Tetragonal Sr4PbS5 from first principles

The starting structure is a calculated one from the Alexandria database (agm006098331).

How was it computed?
We optimised the atoms and lattice with plane-wave HSE06, keeping the symmetry. For comparison we relaxed it with r2SCAN and the machine-learned potential PET-MAD-S 1.6.

Computing times, on virtual CPUs of a shared AMD EPYC server
Method | k-points | One run
HSE06 | 6×6×6 | 60 s on 8 CPUs
r2SCAN | 6×6×6 | 65 s on 1 CPU
r2SCAN+rVV10 | 6×6×6 | 39 s on 1 CPU
HISS | 4×4×4 | 45 s on 2 CPUs
PET-MAD-S 1.6 | n/a | under 1 s on 1 CPU
One run is the wall time to compute the 10-atom cell from scratch, at fixed geometry with those k-points, plus any analysis of its bands, orbitals and charges, which differs between methods.

Spin-orbit coupling is left out of the properties listed below, though the crystal holds Pb. The formation energy's elemental references include the S8 molecule.

Where are the atoms?
Tetragonal, I4/mmm (No. 139), with a = 4.257 Å, c = 30.136 Å
S 2b (0, 0, 1/2), 4e (0, 0, 0.0999), 4e (0, 0, 0.3002)
Sr 4e (0, 0, 0.2001), 4e (0, 0, 0.4010)
Pb 2a (0, 0, 0)

Sr has 6 S at 2.98 to 3.04 Å; Pb has 6 S at 3.01 Å.

What does the calculation predict?
Property | Method and value
Band gap (eV) | HSE06 gives 1.98, r2SCAN gives 1.75
Formation energy (eV/atom) | HSE06 gives −1.985, r2SCAN gives −2.131, PET-MAD-S 1.6 gives −2.152
Volume per atom (Å³) | HSE06 gives 27.31, r2SCAN gives 27.41, PET-MAD-S 1.6 gives 27.45
Bulk modulus (GPa) | PET-MAD-S 1.6 gives 54
Harmonic-mean electron mass (m_e) | r2SCAN gives 0.237
Harmonic-mean hole mass (m_e) | r2SCAN gives 0.26

In HSE06 the gap is direct.

What is known of its stability?
At 0 K, PBEsol in a DFT program finds no imaginary vibration at the zone centre.